Relaxed structures: GeBi3SbS7

In GeBi3SbS7, every Bi atom was replaced by Sc, Ga or In. Each began in the structure of GeBi3SbS7, and the atoms and the lattice relaxed within its symmetry.

GeSc3SbS7 (P3m1), relaxed in rVV10:
{"group": "P3m1", "cell": {"a": 3.809, "c": 21.249}, "sites": [["Ge", "1a", 0, 0, 0.9951], ["S", "1a", 0, 0, 0.2308], ["S", "1a", 0, 0, 0.5021], ["S", "1a", 0, 0, 0.7799], ["S", "1b", "1/3", "2/3", 0.0684], ["S", "1b", "1/3", "2/3", 0.3663], ["S", "1c", "2/3", "1/3", 0.6384], ["S", "1c", "2/3", "1/3", 0.9155], ["Sb", "1c", "2/3", "1/3", 0.1606], ["Sc", "1b", "1/3", "2/3", 0.5832], ["Sc", "1b", "1/3", "2/3", 0.8364], ["Sc", "1c", "2/3", "1/3", 0.4232]]}

GeGa3SbS7 (P3m1), unstable to distortion according to a learned potential, relaxed in rVV10:
{"group": "P3m1", "cell": {"a": 3.707, "c": 20.997}, "sites": [["Ga", "1b", "1/3", "2/3", 0.586], ["Ga", "1b", "1/3", "2/3", 0.831], ["Ga", "1c", "2/3", "1/3", 0.4231], ["Ge", "1a", 0, 0, 0.9905], ["S", "1a", 0, 0, 0.2362], ["S", "1a", 0, 0, 0.5036], ["S", "1a", 0, 0, 0.7785], ["S", "1b", "1/3", "2/3", 0.0674], ["S", "1b", "1/3", "2/3", 0.3689], ["S", "1c", "2/3", "1/3", 0.639], ["S", "1c", "2/3", "1/3", 0.9135], ["Sb", "1c", "2/3", "1/3", 0.1623]]}

GeIn3SbS7 (P3m1), relaxed in rVV10:
{"group": "P3m1", "cell": {"a": 3.898, "c": 21.143}, "sites": [["Ge", "1a", 0, 0, 0.9966], ["In", "1b", "1/3", "2/3", 0.5876], ["In", "1b", "1/3", "2/3", 0.8365], ["In", "1c", "2/3", "1/3", 0.4168], ["S", "1a", 0, 0, 0.2289], ["S", "1a", 0, 0, 0.5013], ["S", "1a", 0, 0, 0.778], ["S", "1b", "1/3", "2/3", 0.0698], ["S", "1b", "1/3", "2/3", 0.3579], ["S", "1c", "2/3", "1/3", 0.6454], ["S", "1c", "2/3", "1/3", 0.9213], ["Sb", "1c", "2/3", "1/3", 0.16]]}

GeIn3SbS7 (P3m1), held on the lattice of GeBi3SbS7, relaxed in rVV10:
{"group": "P3m1", "cell": {"a": 4.032, "c": 21.738}, "sites": [["Ge", "1a", 0, 0, 0.9974], ["In", "1b", "1/3", "2/3", 0.5843], ["In", "1b", "1/3", "2/3", 0.8426], ["In", "1c", "2/3", "1/3", 0.4179], ["S", "1a", 0, 0, 0.2193], ["S", "1a", 0, 0, 0.5006], ["S", "1a", 0, 0, 0.7883], ["S", "1b", "1/3", "2/3", 0.0681], ["S", "1b", "1/3", "2/3", 0.3633], ["S", "1c", "2/3", "1/3", 0.6383], ["S", "1c", "2/3", "1/3", 0.9252], ["Sb", "1c", "2/3", "1/3", 0.1546]]}
